Relaxed structures: W2Ru3Co3

In W2Ru3Co3, one W atom in 6 (site 2 of 2) was replaced by V or Mo. All runs used one cell of 24 atoms, in which the atoms and the lattice relaxed.

W2Ru3Co3 (P-6m2), relaxed in r2SCAN+SOC:
{"group": "P-6m2", "cell": {"a": 5.312, "c": 4.188}, "sites": [["Co", "3j", 0.3291, 0.1646, 0], ["Ru", "3k", 0.5051, 0.0103, 0.5], ["W", "1b", 0, 0, 0.5], ["W", "1c", "1/3", "2/3", 0]]}

W2Ru3Co3 (P-6m2), relaxed in HSE06:
{"group": "P-6m2", "cell": {"a": 5.293, "c": 4.156}, "sites": [["Co", "3j", 0.3355, 0.1677, 0], ["Ru", "3k", 0.5041, 0.0082, 0.5], ["W", "1b", 0, 0, 0.5], ["W", "1c", "1/3", "2/3", 0]]}

W2Ru3Co3 (P-6m2), relaxed in HSE12s:
{"group": "P-6m2", "cell": {"a": 5.289, "c": 4.146}, "sites": [["Co", "3j", 0.3396, 0.1698, 0], ["Ru", "3k", 0.5037, 0.0074, 0.5], ["W", "1b", 0, 0, 0.5], ["W", "1c", "1/3", "2/3", 0]]}

V substituting for W (site 2 of 2) in W2Ru3Co3 (P-6m2), 1 in 6, relaxed in r2SCAN:
{"group": "R32", "cell": {"a": 9.182, "c": 12.515}, "sites": [["Co", "9d", 0, 0.5009, 0], ["Co", "18f", 0.0003, 0.5021, 0.3337], ["Ru", "9e", 0, 0.1719, 0.5], ["Ru", "18f", 0.0001, 0.1707, 0.1648], ["V", "3a", 0, 0, 0], ["W", "6c", 0, 0, 0.3324], ["W", "9e", 0, 0.6664, 0.5]]}

V substituting for W (site 2 of 2) in W2Ru3Co3 (P-6m2), 1 in 6, relaxed in PBEsol:
{"group": "R32", "cell": {"a": 9.146, "c": 12.481}, "sites": [["Co", "9d", 0, 0.5008, 0], ["Co", "18f", 0, 0.5017, 0.3337], ["Ru", "9e", 0, 0.1721, 0.5], ["Ru", "18f", 0, 0.1707, 0.1648], ["V", "3a", 0, 0, 0], ["W", "6c", 0, 0, 0.3325], ["W", "9e", 0, 0.6665, 0.5]]}

V substituting for W (site 2 of 2) in W2Ru3Co3 (P-6m2), 1 in 6, relaxed in r2SCAN+SOC:
{"group": "R32", "cell": {"a": 9.183, "c": 12.514}, "sites": [["Co", "9e", 0, 0.501, 0.5], ["Co", "18f", 0.0004, 0.5022, 0.8337], ["Ru", "9d", 0, 0.1718, 0], ["Ru", "18f", 0.0001, 0.1707, 0.6648], ["V", "3b", 0, 0, 0.5], ["W", "6c", 0, 0, 0.1676], ["W", "9d", 0, 0.6664, 0]]}

V substituting for W (site 2 of 2) in W2Ru3Co3 (P-6m2), 1 in 6, relaxed in HSE06:
{"group": "R32", "cell": {"a": 9.135, "c": 12.439}, "sites": [["Co", "9d", 0, 0.5006, 0], ["Co", "18f", 0.0004, 0.5019, 0.3338], ["Ru", "9e", 0, 0.1714, 0.5], ["Ru", "18f", 0.0002, 0.1702, 0.1648], ["V", "3a", 0, 0, 0], ["W", "6c", 0, 0, 0.3324], ["W", "9e", 0, 0.6664, 0.5]]}

V substituting for W (site 2 of 2) in W2Ru3Co3 (P-6m2), 1 in 6, relaxed in HSE12s:
{"group": "R32", "cell": {"a": 9.149, "c": 12.373}, "sites": [["Co", "9d", 0, 0.4964, 0], ["Co", "18f", 0.0007, 0.4981, 0.3338], ["Ru", "9e", 0, 0.1703, 0.5], ["Ru", "18f", 0.0003, 0.1693, 0.1647], ["V", "3a", 0, 0, 0], ["W", "6c", 0, 0, 0.3322], ["W", "9e", 0, 0.6663, 0.5]]}

Mo substituting for W (site 2 of 2) in W2Ru3Co3 (P-6m2), 1 in 6, relaxed in r2SCAN:
{"group": "R32", "cell": {"a": 9.199, "c": 12.558}, "sites": [["Co", "9e", 0, 0.5018, 0.5], ["Co", "18f", 0.0008, 0.5023, 0.8335], ["Mo", "3b", 0, 0, 0.5], ["Ru", "9d", 0, 0.1719, 0], ["Ru", "18f", 0.0001, 0.1717, 0.6662], ["W", "6c", 0, 0, 0.1665], ["W", "9d", 0, 0.6665, 0]]}

Mo substituting for W (site 2 of 2) in W2Ru3Co3 (P-6m2), 1 in 6, relaxed in PBEsol:
{"group": "R32", "cell": {"a": 9.163, "c": 12.522}, "sites": [["Co", "9e", 0, 0.5016, 0.5], ["Co", "18f", 0.0006, 0.5019, 0.8335], ["Mo", "3b", 0, 0, 0.5], ["Ru", "9d", 0, 0.172, 0], ["Ru", "18f", 0.0001, 0.1717, 0.6662], ["W", "6c", 0, 0, 0.1665], ["W", "9d", 0, 0.6665, 0]]}

Mo substituting for W (site 2 of 2) in W2Ru3Co3 (P-6m2), 1 in 6, relaxed in r2SCAN+SOC:
{"group": "R32", "cell": {"a": 9.199, "c": 12.557}, "sites": [["Co", "9d", 0, 0.5019, 0], ["Co", "18f", 0.0008, 0.5024, 0.3335], ["Mo", "3a", 0, 0, 0], ["Ru", "9e", 0, 0.1718, 0.5], ["Ru", "18f", 0.0001, 0.1716, 0.1662], ["W", "6c", 0, 0, 0.3334], ["W", "9e", 0, 0.6665, 0.5]]}

Mo substituting for W (site 2 of 2) in W2Ru3Co3 (P-6m2), 1 in 6, relaxed in HSE06:
{"group": "R32", "cell": {"a": 9.167, "c": 12.458}, "sites": [["Co", "9e", 0, 0.4988, 0.5], ["Co", "18f", 0.0007, 0.4991, 0.8335], ["Mo", "3b", 0, 0, 0.5], ["Ru", "9d", 0, 0.1708, 0], ["Ru", "18f", 0.0001, 0.1705, 0.6661], ["W", "6c", 0, 0, 0.1665], ["W", "9d", 0, 0.6664, 0]]}

Mo substituting for W (site 2 of 2) in W2Ru3Co3 (P-6m2), 1 in 6, relaxed in HSE12s:
{"group": "R32", "cell": {"a": 9.158, "c": 12.429}, "sites": [["Co", "9e", 0, 0.4967, 0.5], ["Co", "18f", 0.0005, 0.4971, 0.8335], ["Mo", "3b", 0, 0, 0.5], ["Ru", "9d", 0, 0.1705, 0], ["Ru", "18f", 0, 0.17, 0.6662], ["W", "6c", 0, 0, 0.1664], ["W", "9d", 0, 0.6665, 0]]}
